Relaxed structures: Al5As2Sb3

Films of Al5As2Sb3 with (11-20) faces were cut to different thicknesses. Each has the bulk's composition, and bare surfaces. Indices refer to the conventional cell of the ordered crystal (R3m). On the cubic axes of the simpler crystal in which As and Sb aren't told apart, (11-20) is of the type {110}. The in-plane lattice was held at the bulk's, and all atoms relaxed.

Al5As2Sb3 (R3m), relaxed in HSE06:
{"group": "R3m", "cell": {"a": 4.227, "c": 51.797}, "sites": [["Al", "3a", 0, 0, 0.0017], ["Al", "3a", 0, 0, 0.1952], ["Al", "3a", 0, 0, 0.4049], ["Al", "3a", 0, 0, 0.5985], ["Al", "3a", 0, 0, 0.8], ["As", "3a", 0, 0, 0.4525], ["As", "3a", 0, 0, 0.8477], ["Sb", "3a", 0, 0, 0.053], ["Sb", "3a", 0, 0, 0.2466], ["Sb", "3a", 0, 0, 0.6498]]}

Al5As2Sb3 (R3m), relaxed in PBEsol:
{"group": "R3m", "cell": {"a": 4.22, "c": 51.687}, "sites": [["Al", "3a", 0, 0, 0.2], ["Al", "3a", 0, 0, 0.4016], ["Al", "3a", 0, 0, 0.595], ["Al", "3a", 0, 0, 0.8049], ["Al", "3a", 0, 0, 0.9983], ["As", "3a", 0, 0, 0.1523], ["As", "3a", 0, 0, 0.5473], ["Sb", "3a", 0, 0, 0.3502], ["Sb", "3a", 0, 0, 0.7535], ["Sb", "3a", 0, 0, 0.947]]}

The (11-20) surface of Al5As2Sb3 (R3m), 4.2 Å film, relaxed in HSE06:
20
Lattice="17.4372 0.0014 0 -1.0252 7.2489 0 0 0 15.1102" pbc="T T F"
Sb 16.248 1.282 6.11
Sb 1.932 4.324 6.123
Sb 12.1 5.463 6.127
As 9.019 2.602 6.474
As 5 7.149 6.468
Al 13.987 0.463 7.245
Al -0.329 3.515 7.267
Al 9.814 4.758 7.275
Al 2.832 6.498 7.345
Al 6.842 2.01 7.356
Al 10.327 1.133 7.835
Al 3.344 2.874 7.765
Al 6.329 5.635 7.754
Al -0.842 7.14 7.843
Al 13.474 4.087 7.865
As 5.512 3.524 8.642
As 8.507 6.226 8.637
Sb 2.445 0.699 8.987
Sb 12.612 1.838 8.983
Sb 15.735 4.906 9

The (11-20) surface of Al5As2Sb3 (R3m), 4.2 Å film, relaxed in PBEsol:
20
Lattice="17.4005 0 0 -1.0236 7.2377 0 0 0 15.1102" pbc="T T F"
Sb 16.197 1.298 6.102
Sb 1.914 4.331 6.118
Sb 12.068 5.462 6.113
As 9.001 2.595 6.454
As 4.987 7.136 6.452
Al 13.968 0.447 7.278
Al -0.323 3.505 7.302
Al 9.802 4.739 7.293
Al 6.834 1.999 7.368
Al 2.83 6.486 7.367
Al 3.341 2.867 7.743
Al 6.322 5.618 7.742
Al 10.314 1.12 7.817
Al 13.456 4.066 7.832
Al -0.834 7.124 7.808
As 5.498 3.517 8.658
As 8.489 6.214 8.657
Sb 2.426 0.712 8.992
Sb 12.58 1.843 8.997
Sb 15.685 4.917 9.009

The (11-20) surface of Al5As2Sb3 (R3m), 4.2 Å film, relaxed in r2SCAN:
20
Lattice="17.4484 0.0014 0 -1.0258 7.2535 0 0 0 15.1102" pbc="T T F"
Sb 16.259 1.283 6.109
Sb 1.932 4.332 6.123
Sb 12.111 5.458 6.127
As 9.026 2.599 6.49
As 5.002 7.158 6.485
Al 13.995 0.46 7.238
Al -0.334 3.523 7.261
Al 9.823 4.755 7.272
Al 2.832 6.508 7.345
Al 6.848 2.012 7.358
Al 10.336 1.128 7.838
Al 3.345 2.881 7.765
Al 6.335 5.639 7.752
Al -0.846 7.15 7.85
Al 13.483 4.087 7.873
As 5.515 3.531 8.625
As 8.513 6.226 8.62
Sb 2.445 0.705 8.987
Sb 12.624 1.831 8.983
Sb 15.746 4.91 9.001

The (11-20) surface of Al5As2Sb3 (R3m), 6.3 Å film, relaxed in HSE06:
30
Lattice="17.4372 0.0014 0 -1.0252 7.2489 0 0 0 17.2203" pbc="T T F"
Sb 16.437 1.048 6.144
Sb 2.227 3.997 6.164
Sb 12.169 5.338 6.154
As 9.106 2.527 6.43
As 5.252 6.944 6.436
Al 13.937 0.523 6.845
Al -0.285 3.484 6.857
Al 2.933 6.42 6.91
Al 6.823 2.001 7.039
Al 9.708 4.832 6.997
Al 17.26 0.273 8.61
Sb 2.501 0.585 8.61
Al 9.888 1.568 8.61
Sb 12.555 1.933 8.61
Al 3.092 3.191 8.61
As 5.576 3.457 8.61
Al 13.038 4.566 8.61
Sb 15.729 4.89 8.61
Al 6.032 5.969 8.61
As 8.509 6.283 8.61
Al 6.823 2.001 10.181
Al 9.708 4.832 10.223
Al 2.933 6.42 10.311
Al 13.937 0.523 10.375
Al -0.285 3.484 10.364
As 9.106 2.527 10.79
As 5.252 6.944 10.784
Sb 16.437 1.048 11.076
Sb 2.227 3.997 11.056
Sb 12.169 5.338 11.066

The (11-20) surface of Al5As2Sb3 (R3m), 6.3 Å film, relaxed in PBEsol:
30
Lattice="17.4005 0 0 -1.0236 7.2377 0 0 0 17.2203" pbc="T T F"
Sb 16.405 1.041 6.137
Sb 12.148 5.323 6.142
Sb 2.224 3.98 6.16
As 9.097 2.514 6.414
As 5.253 6.919 6.425
Al 13.911 0.515 6.87
Al -0.283 3.474 6.884
Al 2.934 6.4 6.935
Al 9.695 4.815 7.016
Al 6.818 1.985 7.057
Al 17.206 0.302 8.61
Sb 2.486 0.598 8.61
Al 9.844 1.576 8.61
Sb 12.513 1.945 8.61
Al 3.081 3.208 8.61
As 5.564 3.458 8.61
Al 12.984 4.588 8.61
Sb 15.679 4.902 8.61
Al 6.011 5.967 8.61
As 8.488 6.281 8.61
Al 6.818 1.985 10.163
Al 9.695 4.815 10.204
Al -0.283 3.474 10.336
Al 2.934 6.4 10.285
Al 13.911 0.515 10.351
As 9.097 2.514 10.806
As 5.253 6.919 10.795
Sb 16.405 1.041 11.083
Sb 2.224 3.98 11.06
Sb 12.148 5.323 11.078

The (11-20) surface of Al5As2Sb3 (R3m), 6.3 Å film, relaxed in r2SCAN:
30
Lattice="17.4484 0.0014 0 -1.0258 7.2535 0 0 0 17.2203" pbc="T T F"
Sb 16.447 1.049 6.139
Sb 12.174 5.339 6.149
Sb 2.23 4 6.16
As 9.108 2.531 6.434
As 5.256 6.952 6.441
Al 13.943 0.524 6.833
Al -0.286 3.49 6.844
Al 2.938 6.427 6.901
Al 6.828 2.002 7.037
Al 9.711 4.834 6.992
Al 17.271 0.274 8.61
Sb 2.505 0.583 8.61
Al 9.892 1.565 8.61
Sb 12.563 1.928 8.61
Al 3.1 3.193 8.61
As 5.582 3.459 8.61
Al 13.045 4.566 8.61
Sb 15.741 4.891 8.61
Al 6.04 5.97 8.61
As 8.516 6.284 8.61
Al 6.828 2.002 10.184
Al 9.711 4.834 10.228
Al 2.938 6.427 10.319
Al 13.943 0.524 10.388
Al -0.286 3.49 10.376
As 9.108 2.531 10.787
As 5.256 6.952 10.779
Sb 16.447 1.049 11.081
Sb 2.23 4 11.06
Sb 12.174 5.339 11.071

The (11-20) surface of Al5As2Sb3 (R3m), 8.4 Å film, relaxed in HSE06:
40
Lattice="17.4372 0.0014 0 -1.0252 7.2489 0 0 0 19.3305" pbc="T T F"
Sb 16.435 1.041 6.051
Sb 2.253 4.004 6.067
Sb 12.127 5.342 6.074
As 9.113 2.522 6.5
As 5.257 6.956 6.486
Al 13.991 0.449 6.919
Al -0.204 3.411 6.908
Al 2.966 6.361 7.014
Al 6.871 1.967 7.22
Al 9.759 4.792 7.153
Al 17.333 0.174 8.42
Al 3.146 3.115 8.433
Al 13.151 4.46 8.384
Al 9.98 1.49 8.561
Sb 15.801 4.817 8.626
Al 6.065 5.915 8.568
Sb 2.542 0.537 8.671
Sb 12.634 1.863 8.678
As 5.6 3.426 8.702
As 8.531 6.236 8.703
As 9.043 2.612 10.628
As 5.088 7.05 10.628
Sb 16.313 1.192 10.705
Sb 2.029 4.162 10.659
Sb 12.121 5.488 10.653
Al 6.577 2.291 10.763
Al 9.467 5.114 10.77
Al 13.664 0.835 10.947
Al 16.821 3.798 10.911
Al 2.633 6.74 10.897
Al 6.358 5.592 12.11
Al 10.272 1.167 12.177
Al 3.479 2.737 12.316
Al 13.479 4.074 12.411
Al -0.716 7.035 12.423
As 5.77 3.331 12.845
As 8.6 6.147 12.831
Sb 2.765 0.38 13.263
Sb 12.639 1.718 13.257
Sb 15.923 4.666 13.28

The (11-20) surface of Al5As2Sb3 (R3m), 8.4 Å film, relaxed in PBEsol:
40
Lattice="17.4005 0 0 -1.0236 7.2377 0 0 0 19.3305" pbc="T T F"
Sb 16.402 1.036 6.04
Sb 2.252 3.996 6.056
Sb 12.1 5.331 6.057
As 9.103 2.511 6.493
As 5.249 6.94 6.481
Al -0.188 3.39 6.944
Al 13.975 0.43 6.956
Al 2.964 6.338 7.053
Al 9.755 4.772 7.187
Al 6.868 1.953 7.254
Al 17.282 0.185 8.415
Al 3.131 3.123 8.426
Al 13.114 4.462 8.369
Al 9.953 1.49 8.564
Sb 15.759 4.815 8.632
Al 6.043 5.912 8.57
Sb 2.524 0.547 8.685
Sb 12.604 1.864 8.692
As 5.583 3.429 8.71
As 8.508 6.232 8.709
As 9.02 2.613 10.622
Sb 2.012 4.166 10.646
Sb 12.092 5.483 10.639
As 5.071 7.048 10.621
Sb 16.271 1.196 10.699
Al 6.555 2.293 10.76
Al 9.441 5.109 10.766
Al 16.77 3.804 10.916
Al 2.619 6.742 10.904
Al 13.625 0.843 10.961
Al 10.267 1.153 12.144
Al 6.356 5.572 12.076
Al 3.476 2.719 12.278
Al 13.464 4.049 12.375
Al -0.699 7.009 12.387
As 5.761 3.322 12.85
As 8.592 6.13 12.837
Sb 2.764 0.377 13.274
Sb 12.612 1.713 13.274
Sb 15.89 4.655 13.291

The (11-20) surface of Al5As2Sb3 (R3m), 8.4 Å film, relaxed in r2SCAN:
40
Lattice="17.4484 0.0014 0 -1.0258 7.2535 0 0 0 19.3305" pbc="T T F"
Sb 16.448 1.04 6.047
Sb 2.259 4.004 6.066
Sb 12.133 5.342 6.071
As 9.116 2.526 6.508
As 5.262 6.963 6.495
Al 13.996 0.452 6.899
Al -0.207 3.417 6.888
Al 2.97 6.369 6.997
Al 9.758 4.798 7.139
Al 6.872 1.973 7.209
Al 17.345 0.176 8.423
Al 3.152 3.118 8.439
Al 13.157 4.462 8.387
Al 9.984 1.488 8.564
Sb 15.812 4.819 8.615
Al 6.072 5.917 8.571
Sb 2.547 0.536 8.66
Sb 12.642 1.86 8.666
As 5.608 3.427 8.696
As 8.538 6.238 8.696
As 9.05 2.611 10.635
As 5.095 7.054 10.635
Sb 16.325 1.192 10.716
Sb 2.034 4.163 10.671
Sb 12.129 5.487 10.664
Al 6.585 2.29 10.759
Al 9.471 5.115 10.767
Al 13.67 0.835 10.943
Al 16.832 3.803 10.908
Al 2.639 6.745 10.892
Al 6.359 5.599 12.122
Al 10.271 1.171 12.191
Al 3.483 2.742 12.334
Al 13.483 4.079 12.432
Al -0.72 7.044 12.442
As 5.775 3.336 12.835
As 8.603 6.153 12.822
Sb 2.772 0.377 13.264
Sb 12.646 1.715 13.26
Sb 15.935 4.667 13.284
